Computed properties of CsKNa3H5 (Cm)

CsKNa3H5 was built from CsK4H5 (C2/m) by replacing 75% of the K by Na in an ordered pattern.

Structure relaxed by r2SCAN in our DFT code. Also run on that structure: the hybrid HSE06 (our DFT code). Relaxed separately: PBEsol (our DFT code) and the machine-learned potential PET-MAD-S 1.6.

Computing times, on virtual CPUs of a shared AMD EPYC server
Method | k-points | One run
r2SCAN (our DFT code) | 7×7×7 | 1.7 min on 1 CPU
PBEsol (our DFT code) | 7×7×7 | 60 s on 1 CPU
HSE06 (our DFT code) | 4×4×4 | 27 s on 2 CPUs
PET-MAD-S 1.6 | n/a | under 1 s on 1 CPU
One run is the wall time to compute the 10-atom cell from scratch, at fixed geometry with those k-points, plus any analysis of its bands, orbitals and charges, which differs between methods.

The crystal is monoclinic (Cm). Its primitive cell in fractional coordinates:
a, b, c = 3.628, 6.35, 9.475 Å; α, β, γ = 75.8°, 101.04°, 106.6°
H 0.0104 0.5291 0.4917
H 0.7703 0.868 0.6727
H 0.2088 0.0994 0.3181
H 0.6012 0.3645 0.838
H 0.4151 0.6435 0.1867
Na 0.8366 0.4125 0.2608
Na 0.1663 0.5991 0.7334
Na 0.6003 0.7952 0.4053
K 0.3929 0.1965 0.5893
Cs 0.9981 0.9922 0.004

Cs has 6 H at 3.04 to 3.32 Å; K has 6 H at 2.69 to 2.73 Å.

Property | r2SCAN | HSE06 | PBEsol | PET-MAD-S 1.6
Band gap (eV) | 2.97 | 3.54 | 2.39 | n/a
Formation energy (eV/atom) | −0.219 | n/a | −0.156 | −0.199
Volume per atom (Å³) | 20.11 | n/a | 19.54 | 19.86
Harmonic-mean electron mass (m_e) | 0.724 | n/a | 0.663 | n/a
Harmonic-mean hole mass (m_e) | 1.39 | n/a | 1.22 | n/a
Mean electronic permittivity | 2.81 | n/a | 3.18 | n/a

In r2SCAN the gap is indirect; the valence edge is mainly H s; the conduction edge is mainly Na s and Cs d. Local-orbital LDA in the program CP2K disagrees on the volume per atom, giving 17.35 Å³.

At 0 K, r2SCAN finds it unstable, with imaginary vibration at the zone centre (down to 30i cm⁻¹).